Relaxed structures: Sr2ZrHfO6

In Sr2ZrHfO6, a fraction x of the Sr atoms was replaced by Pb. Every composition used one cell of 10 atoms with 2 of these sites, and the atoms and the lattice relaxed.

Sr2ZrHfO6 (I4/m), unstable to distortion according to a learned potential, relaxed in PBEsol (Quantum ESPRESSO):
{"group": "I4/m", "cell": {"a": 5.715, "c": 8.281}, "sites": [["Hf", "2a", 0, 0, 0], ["O", "4e", 0, 0, 0.2489], ["O", "8h", 0.1902, 0.6926, 0], ["Sr", "4d", 0, 0.5, 0.25], ["Zr", "2b", 0, 0, 0.5]]}
